Relaxed structures: AlBN2

In AlBN2, every Al atom was replaced by Sc, In or Sb. Each began in the structure of AlBN2, and the atoms and the lattice relaxed within its symmetry.

AlBN2 (P-6m2), unstable to distortion according to a learned potential, relaxed in rev-vdW-DF2 (VASP):
{"group": "P-6m2", "cell": {"a": 2.875, "c": 20.776}, "sites": [["Al", "1b", 0, 0, 0.5], ["Al", "2g", 0, 0, 0.3256], ["B", "1a", 0, 0, 0], ["B", "2g", 0, 0, 0.159], ["N", "1d", "1/3", "2/3", 0.5], ["N", "1e", "2/3", "1/3", 0], ["N", "2h", "1/3", "2/3", 0.1589], ["N", "2i", "2/3", "1/3", 0.3255]]}

ScBN2 (P-6m2), unstable to distortion according to a learned potential, relaxed in rev-vdW-DF2 (VASP):
{"group": "P-6m2", "cell": {"a": 3.009, "c": 15.595}, "sites": [["B", "1a", 0, 0, 0], ["B", "2g", 0, 0, 0.1323], ["N", "1d", "1/3", "2/3", 0.5], ["N", "1e", "2/3", "1/3", 0], ["N", "2h", "1/3", "2/3", 0.1582], ["N", "2i", "2/3", "1/3", 0.3581], ["Sc", "1b", 0, 0, 0.5], ["Sc", "2g", 0, 0, 0.2969]]}

InBN2 (P-6m2), unstable to distortion according to a learned potential, relaxed in rev-vdW-DF2 (VASP):
{"group": "P-6m2", "cell": {"a": 3.08, "c": 18.77}, "sites": [["B", "1a", 0, 0, 0], ["B", "2g", 0, 0, 0.1608], ["In", "1b", 0, 0, 0.5], ["In", "2g", 0, 0, 0.3022], ["N", "1d", "1/3", "2/3", 0.5], ["N", "1e", "2/3", "1/3", 0], ["N", "2h", "1/3", "2/3", 0.1586], ["N", "2i", "2/3", "1/3", 0.3558]]}

SbBN2 (P-6m2), unstable to distortion according to a learned potential, relaxed in rev-vdW-DF2 (VASP):
{"group": "P-6m2", "cell": {"a": 3.055, "c": 22.021}, "sites": [["B", "1a", 0, 0, 0], ["B", "2g", 0, 0, 0.1485], ["N", "1d", "1/3", "2/3", 0.5], ["N", "1e", "2/3", "1/3", 0], ["N", "2h", "1/3", "2/3", 0.1486], ["N", "2i", "2/3", "1/3", 0.2815], ["Sb", "1b", 0, 0, 0.5], ["Sb", "2g", 0, 0, 0.3321]]}

ScBN2 (P-6m2), held on the lattice of AlBN2, relaxed in rev-vdW-DF2 (VASP):
{"group": "P-6m2", "cell": {"a": 2.874, "c": 20.793}, "sites": [["B", "1a", 0, 0, 0], ["B", "2g", 0, 0, 0.1548], ["N", "1d", "1/3", "2/3", 0.5], ["N", "1e", "2/3", "1/3", 0], ["N", "2h", "1/3", "2/3", 0.1534], ["N", "2i", "2/3", "1/3", 0.2863], ["Sc", "1b", 0, 0, 0.5], ["Sc", "2g", 0, 0, 0.3324]]}
